Relaxed structures: SiC2N4

In SiC2N4, a fraction x of the Si atoms was replaced by Ge. Every composition used one cell of 14 atoms with 2 of these sites, and the atoms and the lattice relaxed.

SiC2N4 (Pn-3m), relaxed in WC (Quantum ESPRESSO):
{"group": "Pn-3m", "origin": 2, "cell": {"a": 6.679}, "sites": [["C", "4c", 0, 0, 0.5], ["N", "8e", 0.1045, 0.1045, 0.3955], ["Si", "2a", 0.25, 0.25, 0.25]]}

SiGeC4N8 (P-43m), unstable to distortion according to a learned potential, relaxed in WC (Quantum ESPRESSO):
{"group": "P-43m", "cell": {"a": 6.781}, "sites": [["C", "4e", 0.2463, 0.2463, 0.7537], ["Ge", "1b", 0.5, 0.5, 0.5], ["N", "4e", 0.1433, 0.1433, 0.8567], ["N", "4e", 0.3491, 0.3491, 0.6509], ["Si", "1a", 0, 0, 0]]}

SiGeC4N8 (P-43m), unstable to distortion according to a learned potential, relaxed in r2SCAN (VASP):
{"group": "P-43m", "cell": {"a": 6.75}, "sites": [["C", "4e", 0.2461, 0.2461, 0.7539], ["Ge", "1b", 0.5, 0.5, 0.5], ["N", "4e", 0.1432, 0.1432, 0.8568], ["N", "4e", 0.3488, 0.3488, 0.6512], ["Si", "1a", 0, 0, 0]]}

GeC2N4 (Pn-3m), unstable to distortion according to a learned potential, relaxed in PBE (VASP):
{"group": "Pn-3m", "origin": 2, "cell": {"a": 6.901}, "sites": [["C", "4c", 0, 0, 0.5], ["Ge", "2a", 0.25, 0.25, 0.25], ["N", "8e", 0.1011, 0.1011, 0.3989]]}

GeC2N4 (Pn-3m), unstable to distortion according to a learned potential, relaxed in WC (Quantum ESPRESSO):
{"group": "Pn-3m", "origin": 2, "cell": {"a": 6.883}, "sites": [["C", "4c", 0, 0, 0.5], ["Ge", "2a", 0.25, 0.25, 0.25], ["N", "8e", 0.1014, 0.1014, 0.3986]]}
